Relaxed structures: Nb4VMo

In Nb4VMo, every V atom was replaced by Ti, Ta or W. Each began in the structure of Nb4VMo, and the atoms and the lattice relaxed within its symmetry.

Nb4VMo (P-3m1), relaxed in PBEsol (our DFT code):
{"group": "P-3m1", "cell": {"a": 4.489, "c": 5.625}, "sites": [["Mo", "1b", 0, 0, 0.5], ["Nb", "2d", "1/3", "2/3", 0.162], ["Nb", "2d", "1/3", "2/3", 0.6673], ["V", "1a", 0, 0, 0]]}

Nb4VMo (P-3m1), relaxed in optB86b-vdW (VASP):
{"group": "P-3m1", "cell": {"a": 4.502, "c": 5.674}, "sites": [["Mo", "1b", 0, 0, 0.5], ["Nb", "2d", "1/3", "2/3", 0.1611], ["Nb", "2d", "1/3", "2/3", 0.6666], ["V", "1a", 0, 0, 0]]}

Nb4VMo (P-3m1), relaxed in SG4 (VASP):
{"group": "P-3m1", "cell": {"a": 4.501, "c": 5.606}, "sites": [["Mo", "1b", 0, 0, 0.5], ["Nb", "2d", "1/3", "2/3", 0.1616], ["Nb", "2d", "1/3", "2/3", 0.6668], ["V", "1a", 0, 0, 0]]}

Nb4VMo (P-3m1), relaxed in r2SCAN+SOC (our DFT code):
{"group": "P-3m1", "cell": {"a": 4.523, "c": 5.687}, "sites": [["Mo", "1b", 0, 0, 0.5], ["Nb", "2d", "1/3", "2/3", 0.1601], ["Nb", "2d", "1/3", "2/3", 0.666], ["V", "1a", 0, 0, 0]]}

Nb4VMo (P-3m1), relaxed in HSE06 (our DFT code):
{"group": "P-3m1", "cell": {"a": 4.418, "c": 5.906}, "sites": [["Mo", "1b", 0, 0, 0.5], ["Nb", "2d", "1/3", "2/3", 0.1565], ["Nb", "2d", "1/3", "2/3", 0.6616], ["V", "1a", 0, 0, 0]]}

Nb4TiMo (P-3m1), relaxed in PBEsol (our DFT code):
{"group": "P-3m1", "cell": {"a": 4.64, "c": 5.418}, "sites": [["Mo", "1b", 0, 0, 0.5], ["Nb", "2d", "1/3", "2/3", 0.1665], ["Nb", "2d", "1/3", "2/3", 0.6678], ["Ti", "1a", 0, 0, 0]]}

Nb4TiMo (P-3m1), relaxed in SG4 (VASP):
{"group": "P-3m1", "cell": {"a": 4.633, "c": 5.442}, "sites": [["Mo", "1b", 0, 0, 0.5], ["Nb", "2d", "1/3", "2/3", 0.1662], ["Nb", "2d", "1/3", "2/3", 0.6676], ["Ti", "1a", 0, 0, 0]]}

Nb4TiMo (P-3m1), relaxed in r2SCAN+SOC (our DFT code):
{"group": "P-3m1", "cell": {"a": 4.694, "c": 5.442}, "sites": [["Mo", "1b", 0, 0, 0.5], ["Nb", "2d", "1/3", "2/3", 0.1654], ["Nb", "2d", "1/3", "2/3", 0.6679], ["Ti", "1a", 0, 0, 0]]}

Nb4TiMo (P-3m1), relaxed in HSE06 (our DFT code):
{"group": "P-3m1", "cell": {"a": 4.696, "c": 5.387}, "sites": [["Mo", "1b", 0, 0, 0.5], ["Nb", "2d", "1/3", "2/3", 0.1658], ["Nb", "2d", "1/3", "2/3", 0.6692], ["Ti", "1a", 0, 0, 0]]}

Nb4TaMo (P-3m1), relaxed in PBEsol (our DFT code):
{"group": "P-3m1", "cell": {"a": 4.604, "c": 5.591}, "sites": [["Mo", "1b", 0, 0, 0.5], ["Nb", "2d", "1/3", "2/3", 0.1686], ["Nb", "2d", "1/3", "2/3", 0.6653], ["Ta", "1a", 0, 0, 0]]}

Nb4TaMo (P-3m1), relaxed in SG4 (VASP):
{"group": "P-3m1", "cell": {"a": 4.603, "c": 5.603}, "sites": [["Mo", "1b", 0, 0, 0.5], ["Nb", "2d", "1/3", "2/3", 0.1682], ["Nb", "2d", "1/3", "2/3", 0.6651], ["Ta", "1a", 0, 0, 0]]}

Nb4TaMo (P-3m1), relaxed in r2SCAN+SOC (our DFT code):
{"group": "P-3m1", "cell": {"a": 4.652, "c": 5.615}, "sites": [["Mo", "1b", 0, 0, 0.5], ["Nb", "2d", "1/3", "2/3", 0.1676], ["Nb", "2d", "1/3", "2/3", 0.6657], ["Ta", "1a", 0, 0, 0]]}

Nb4TaMo (P-3m1), relaxed in HSE06 (our DFT code):
{"group": "P-3m1", "cell": {"a": 4.697, "c": 5.463}, "sites": [["Mo", "1b", 0, 0, 0.5], ["Nb", "2d", "1/3", "2/3", 0.1658], ["Nb", "2d", "1/3", "2/3", 0.667], ["Ta", "1a", 0, 0, 0]]}

Nb4WMo (P-3m1), relaxed in PBEsol (our DFT code):
{"group": "P-3m1", "cell": {"a": 4.539, "c": 5.62}, "sites": [["Mo", "1b", 0, 0, 0.5], ["Nb", "2d", "1/3", "2/3", 0.1649], ["Nb", "2d", "1/3", "2/3", 0.6655], ["W", "1a", 0, 0, 0]]}

Nb4WMo (P-3m1), relaxed in optB86b-vdW (VASP):
{"group": "P-3m1", "cell": {"a": 4.561, "c": 5.646}, "sites": [["Mo", "1b", 0, 0, 0.5], ["Nb", "2d", "1/3", "2/3", 0.1646], ["Nb", "2d", "1/3", "2/3", 0.6652], ["W", "1a", 0, 0, 0]]}

Nb4WMo (P-3m1), relaxed in SG4 (VASP):
{"group": "P-3m1", "cell": {"a": 4.544, "c": 5.612}, "sites": [["Mo", "1b", 0, 0, 0.5], ["Nb", "2d", "1/3", "2/3", 0.1648], ["Nb", "2d", "1/3", "2/3", 0.6654], ["W", "1a", 0, 0, 0]]}

Nb4WMo (P-3m1), relaxed in r2SCAN+SOC (our DFT code):
{"group": "P-3m1", "cell": {"a": 4.571, "c": 5.673}, "sites": [["Mo", "1b", 0, 0, 0.5], ["Nb", "2d", "1/3", "2/3", 0.1639], ["Nb", "2d", "1/3", "2/3", 0.6649], ["W", "1a", 0, 0, 0]]}

Nb4WMo (P-3m1), relaxed in HSE06 (our DFT code):
{"group": "P-3m1", "cell": {"a": 4.498, "c": 5.794}, "sites": [["Mo", "1b", 0, 0, 0.5], ["Nb", "2d", "1/3", "2/3", 0.1631], ["Nb", "2d", "1/3", "2/3", 0.6637], ["W", "1a", 0, 0, 0]]}
